Monoclinic YScSeS from first principles

This crystal was modelled from YScSe2 (R3m) by replacing 50% of the Se by S in an ordered pattern.

Method
We optimised the atoms and lattice with plane-wave r2SCAN in our DFT code, keeping the symmetry. For comparison we relaxed it with the hybrid HSE06 (our DFT code) and PBEsol (our DFT code).

Computing times, on virtual CPUs of a shared AMD EPYC server
Method | k-points | One run
r2SCAN (our DFT code) | 9×6×5 | 2.1 min on 1 CPU
PBEsol (our DFT code) | 9×6×5 | 74 s on 1 CPU
SCAN (VASP) | 9×6×5 | not given
HSE06 (our DFT code) | 7×5×4 | 82 s on 4 CPUs
One run is the wall time to compute the 8-atom cell from scratch, at fixed geometry with those k-points, plus any analysis of its bands, orbitals and charges, which differs between methods.

The formation energy's elemental references include the S8 molecule. HSE06 tends to make a metal's bands too wide and its moments too large, so a GGA is often nearer to measurement. The density of states is a broadened average over interpolated bands, and can be 20% or more from the value at the Fermi level itself.

Properties
Property | r2SCAN | HSE06 | PBEsol
Formation energy (eV/atom) | −2.058 | −1.991 | −1.916
Volume per atom (Å³) | 20.94 | 20.69 | 20.16
Bulk modulus (GPa) | n/a | n/a | 95
Density of states within 0.4 eV of E_F (states/eV per atom) | 0.39 | 0.24 | 0.41

It has no band gap in r2SCAN, and the states at the Fermi level are mainly Sc d and Y d. It has none in HSE06 either.

Stability
At 0 K, r2SCAN finds no imaginary vibration at the zone centre. Its r2SCAN energy of mixing from YScSe2 and YScS2 in the R3m structure is +8 meV/atom.

Structure
{"space_group": "Pm (No. 6)", "abc_angstrom": [6.61, 3.796, 7.034], "angles": [90, 108.37, 90], "sites": [["Sc", "1a", 0.157, 0, 0.5354], ["Sc", "1b", 0.6981, 0.5, 0.5261], ["S", "1b", 0.0844, 0.5, 0.7479], ["Se", "1a", 0.5755, 0, 0.7323], ["S", "1a", 0.7621, 0, 0.2779], ["Se", "1b", 0.2591, 0.5, 0.2861], ["Y", "1a", 0.9998, 0, 0.9951], ["Y", "1b", 0.4983, 0.5, 0.0024]]}